Relaxed structures: GeS

A uniaxial stress strained a sheet of GeS in its plane, at right angles to a shortest lattice vector. Positive strain is tensile. The atoms and the rest of the lattice relaxed, so that the only stress is the imposed one.

A sheet of GeS, -1.2% uniaxial strain in its plane, at right angles to a shortest lattice vector, relaxed in PBEsol (Quantum ESPRESSO) (doubtful):
4
Lattice="0 3.7558 0 -3.984 0 0 0 0 15.687" pbc="T T F"
Ge -1.572 0.939 6.64
S -3.887 2.817 6.696
S -1.895 0.939 8.991
Ge -3.564 2.817 9.047

A sheet of GeS, +1.2% uniaxial strain in its plane, at right angles to a shortest lattice vector, relaxed in PBEsol (Quantum ESPRESSO) (doubtful):
4
Lattice="0 3.7112 0 -4.0807 0 0 0 0 15.687" pbc="T T F"
Ge -1.588 0.928 6.626
S -4.004 2.783 6.714
S -1.964 0.928 8.973
Ge -3.628 2.783 9.061

A sheet of GeS, +2.4% uniaxial strain in its plane, at right angles to a shortest lattice vector, relaxed in PBEsol (Quantum ESPRESSO) (doubtful):
4
Lattice="0 3.6885 0 -4.1291 0 0 0 0 15.687" pbc="T T F"
Ge -1.595 0.922 6.618
S -4.063 2.766 6.723
S -1.998 0.922 8.964
Ge -3.66 2.766 9.069

A sheet of GeS, +2.4% uniaxial strain in its plane, at right angles to a shortest lattice vector, other dimensions held, relaxed in PBEsol (Quantum ESPRESSO) (doubtful):
4
Lattice="0 3.7349 0 -4.1291 0 0 0 0 15.687" pbc="T T F"
Ge -1.592 0.934 6.623
S -4.065 2.801 6.723
S -2.001 0.934 8.964
Ge -3.657 2.801 9.064
